Computed properties of Ti3NbN4 (Cmmm)

This crystal was modelled from Zr3NbN4 (Cmmm; itself made from ZrN by substitution) by replacing Zr by Ti.

Method
PBEsol: plane-wave DFT, gave the structure
PET-OMAD-S: machine-learned potential, relaxed for itself

Computing times, on virtual CPUs of a shared Intel Xeon (Granite Rapids) server
Method | k-points | One run
PBEsol | 7×7×12 | 70 s on 1 CPU
PET-OMAD-S | n/a | under 1 s on 1 CPU
One run is the wall time to compute the 8-atom cell from scratch, at fixed geometry with those k-points, plus any analysis of its bands, orbitals and charges, which differs between methods.

The density of states is a broadened average over interpolated bands, and can be 20% or more from the value at the Fermi level itself.

Structure
The crystal is orthorhombic (Cmmm). Its primitive cell in extended XYZ format, in Å:
8
Lattice="0 -4.2475 3.0181 0 4.2475 3.0181 -2.9991 0 0" pbc="T T T"
N 0 0 1.454
N -1.5 2.159 3.018
N -1.5 -2.159 3.018
N 0 0 4.582
Ti 0 2.124 1.509
Ti -1.5 0 0
Ti 0 -2.124 1.509
Nb -1.5 0 3.018

Properties
Property | Method and value
Formation energy (eV/atom) | PBEsol gives −1.741, PET-OMAD-S gives −1.769
Volume per atom (Å³) | PBEsol gives 9.61, PET-OMAD-S gives 9.60
Bulk modulus (GPa) | PBEsol gives 309, PET-OMAD-S gives 267
Density of states at E_F (states/eV per atom) | PBEsol gives 0.42
Shear modulus (GPa) | PBEsol gives 186, PET-OMAD-S gives 148
Debye temperature from elasticity (K) | PBEsol gives 844, PET-OMAD-S gives 754
Highest phonon at Γ (cm⁻¹) | PBEsol gives 610, PET-OMAD-S gives 619

It has no band gap in PBEsol, and the states at the Fermi level are mainly Ti d.

Stability
At 0 K, PBEsol finds no imaginary vibration at the zone centre, though PET-OMAD-S finds a vibration that is very soft or unstable.